Crystal record: SrEuP2 (P-62m)

The starting structure is that of SrP (P-62m), with the Sr on one of its sites replaced by Eu.

VASP relaxed the atoms and the lattice in PBE+U, with PBE PAW potentials (P, Sr_sv, Eu), a 520 eV cutoff, Gaussian smearing of 0.1 eV, U = 6 eV on Eu f and 4×4×5 k-points along the computed cell's own vectors. The spins are collinear and spin–orbit coupling is left out, so no moment has an orbital part. An atom's moment is the part within a sphere round it, so the atoms' moments needn't add up to the cell's. In a test, a search of spin orders like the one below ended with antiparallel spins for three in four known antiferromagnets, and with parallel ones for seven in eight ferromagnets.

Computing times, on virtual CPUs of a shared server
Method | k-points | Work | Runs | Total CPU time
PBE+U (VASP) | 4×4×5 | 1 cell of 12 atoms, relaxed | 7 | 20 h
A total includes any relaxation, mostly from another method's geometry, and further runs for band edges, spin states, other properties or references, whose cells and meshes can differ.

The PBE+U formation energy is against the pure elements, each relaxed by the same method, and has no fitted corrections. In a test on known compounds, such values lay typically 0.05 eV per atom from measured enthalpies, and over 0.18 in one case of ten. It doesn't show whether the crystal is stable against other compounds.

The crystal is hexagonal (P-62m). Its 12-atom cell in extended XYZ format, in Å:
12
Lattice="8.0165 0 0 -4.0083 6.9425 0 0 0 6.0395" pbc="T T T"
P 4.008 2.314 1.152
P 4.008 2.314 4.887
P 0 4.628 4.887
P 0 4.628 1.152
P 0 0 4.157
P 0 0 1.882
Sr -2.565 4.443 3.02
Sr 1.443 2.499 3.02
Sr 5.131 0 3.02
Eu -1.224 2.12 0
Eu 2.784 4.823 0
Eu 2.448 0 0

Spin moments in μB, in the same order of atoms:
PBE+U: −0.03 −0.03 −0.03 −0.03 −0.03 −0.03 0.00 0.00 0.00 6.72 6.72 6.72

Property | Method and value
Net spin moment of the 12-atom cell | PBE+U gives 21.00 μB
Formation energy | PBE+U gives −1.084 eV/atom
Volume | PBE+U gives 28.01 Å³ per atom

In PBE+U the state given has parallel spins, and a gap at the computed k-points. Its spins started with sizes of 7 μB on Eu. The crystal was first relaxed from a start with parallel spins, and two other patterns of signs were then tried at that geometry. The first state is the one given. The nearest other had antiparallel spins that cancel, and lay within 1 meV per atom of Eu of it, above or below. So small a difference leaves the true order open. The relaxation kept the symmetry of the atoms and their starting spins. Any distortions of under 0.02 Å were then averaged out.